Relaxed structures: Nb3Te4

In Nb3Te4, a fraction x of the Nb atoms was replaced by Ta. Every composition used one cell of 14 atoms with 6 of these sites, and the atoms and the lattice relaxed.

Nb3Te4 (P63/m), relaxed in r2SCAN (VASP):
{"group": "P6_3/m", "cell": {"a": 10.798, "c": 3.665}, "sites": [["Nb", "6h", 0.1009, 0.4884, 0.25], ["Te", "2d", "1/3", "2/3", 0.75], ["Te", "6h", 0.064, 0.726, 0.25]]}

Nb3Te4 (P63/m), relaxed in PBEsol (GPAW):
{"group": "P6_3/m", "cell": {"a": 10.632, "c": 3.586}, "sites": [["Nb", "6h", 0.1034, 0.4888, 0.25], ["Te", "2d", "1/3", "2/3", 0.75], ["Te", "6h", 0.0669, 0.7289, 0.25]]}

TaNb5Te8 (Pm), relaxed in PBEsol (GPAW):
{"group": "Pm", "cell": {"a": 10.634, "b": 3.582, "c": 10.635, "beta": 119.99}, "sites": [["Nb", "1a", 0.1029, 0, 0.4883], ["Nb", "1a", 0.3857, 0, 0.8975], ["Nb", "1b", 0.4897, 0.5, 0.3865], ["Nb", "1b", 0.6141, 0.5, 0.1024], ["Nb", "1b", 0.8967, 0.5, 0.5114], ["Ta", "1a", 0.5106, 0, 0.6131], ["Te", "1a", 0.0673, 0, 0.729], ["Te", "1a", 0.2702, 0, 0.3372], ["Te", "1a", 0.6615, 0, 0.9317], ["Te", "1a", 0.6668, 0, 0.333], ["Te", "1b", 0.3333, 0.5, 0.6669], ["Te", "1b", 0.3383, 0.5, 0.0677], ["Te", "1b", 0.7303, 0.5, 0.6644], ["Te", "1b", 0.9326, 0.5, 0.2709]]}

Ta2NbTe4 (Pm), relaxed in PBEsol (GPAW):
{"group": "Pm", "cell": {"a": 10.643, "b": 3.57, "c": 10.645, "beta": 119.98}, "sites": [["Nb", "1a", 0.8994, 0, 0.3873], ["Nb", "1b", 0.5118, 0.5, 0.8986], ["Ta", "1a", 0.488, 0, 0.1008], ["Ta", "1a", 0.6119, 0, 0.5104], ["Ta", "1b", 0.1006, 0.5, 0.6124], ["Ta", "1b", 0.3882, 0.5, 0.4891], ["Te", "1a", 0.3332, 0, 0.6668], ["Te", "1a", 0.3356, 0, 0.2677], ["Te", "1a", 0.7306, 0, 0.069], ["Te", "1a", 0.9315, 0, 0.6632], ["Te", "1b", 0.0699, 0.5, 0.3384], ["Te", "1b", 0.2684, 0.5, 0.9317], ["Te", "1b", 0.6642, 0.5, 0.7314], ["Te", "1b", 0.6668, 0.5, 0.3332]]}

Ta5NbTe8 (Pm), relaxed in PBEsol (GPAW):
{"group": "Pm", "cell": {"a": 10.647, "b": 3.565, "c": 10.65, "beta": 119.97}, "sites": [["Nb", "1b", 0.6127, 0.5, 0.1003], ["Ta", "1a", 0.1008, 0, 0.4889], ["Ta", "1a", 0.3876, 0, 0.9002], ["Ta", "1a", 0.5114, 0, 0.6114], ["Ta", "1b", 0.4891, 0.5, 0.3885], ["Ta", "1b", 0.8993, 0.5, 0.5113], ["Te", "1a", 0.0686, 0, 0.7324], ["Te", "1a", 0.2676, 0, 0.3362], ["Te", "1a", 0.6611, 0, 0.9295], ["Te", "1a", 0.6665, 0, 0.333], ["Te", "1b", 0.3335, 0.5, 0.667], ["Te", "1b", 0.3371, 0.5, 0.0692], ["Te", "1b", 0.7327, 0.5, 0.6639], ["Te", "1b", 0.9321, 0.5, 0.2682]]}

Ta3Te4 (P63/m), relaxed in PBEsol (GPAW):
{"group": "P6_3/m", "cell": {"a": 10.652, "c": 3.562}, "sites": [["Ta", "6h", 0.0998, 0.4883, 0.25], ["Te", "2d", "1/3", "2/3", 0.75], ["Te", "6h", 0.0694, 0.7328, 0.25]]}
